Computed properties of AuCu3Li4 (P4/mmm)

This crystal was modelled from AuCu3Zn4 (P4/mmm) by replacing Zn by Li.

Structure relaxed by r2SCAN in a DFT program. Relaxed separately: PBEsol.

Computing times, on virtual CPUs of a shared Intel Xeon server
Method | k-points | One run
r2SCAN | 9×9×5 | 2 min on 1 CPU
PBEsol | 9×9×5 | 66 s on 1 CPU
One run is the wall time to compute the 8-atom cell from scratch, at fixed geometry with those k-points, plus any analysis of its bands, orbitals and charges, which differs between methods.

The density of states is a broadened average over interpolated bands, and can be 20% or more from the value at the Fermi level itself.

The crystal is tetragonal (P4/mmm). Its primitive cell in JSON:
{"lattice_angstrom": [[3.6881, 0.0, 0.0], [0.0, 0.0, -3.6881], [0.0, 7.7477, 0.0]], "species": ["Cu", "Cu", "Cu", "Li", "Li", "Li", "Li", "Au"], "fractional": [[0.0, 0.0, 0.0], [0.0, 0.0, 0.5], [0.5, 0.5, 0.0], [0.0, 0.5, 0.2461], [0.0, 0.5, 0.7539], [0.5, 0.0, 0.2461], [0.5, 0.0, 0.7539], [0.5, 0.5, 0.5]]}

At 0 K, r2SCAN finds no imaginary vibration at the zone centre.

Property | r2SCAN | PBEsol
Formation energy (eV/atom) | −0.115 | −0.118
Volume per atom (Å³) | 13.17 | 12.93
Bulk modulus (GPa) | n/a | 66
Density of states at E_F (states/eV per atom) | 0.27 | 0.28
Shear modulus (GPa) | n/a | 32
Highest phonon at Γ (cm⁻¹) | 467 | 469

It has no band gap in r2SCAN. The hybrid HSEsol in a DFT program has no result, as it relaxes the parent to another structure. The hybrid HSE06 in a DFT program has no result, as it relaxes the parent to another structure.